Relaxed structures: SnGe3S4

In SnGe3S4, every S atom was replaced by O or Te. Each began in the structure of SnGe3S4, and the atoms and the lattice relaxed within its symmetry.

SnGe3O4 (Cmmm), unstable to distortion according to a learned potential, relaxed in PBE (GPAW):
{"group": "Cmmm", "cell": {"a": 6.886, "b": 9.693, "c": 3.411}, "sites": [["Ge", "2c", 0, 0.5, 0.5], ["Ge", "4e", 0.25, 0.25, 0], ["O", "4g", 0.2369, 0.5, 0], ["O", "4j", 0, 0.256, 0.5], ["Sn", "2d", 0, 0, 0.5]]}
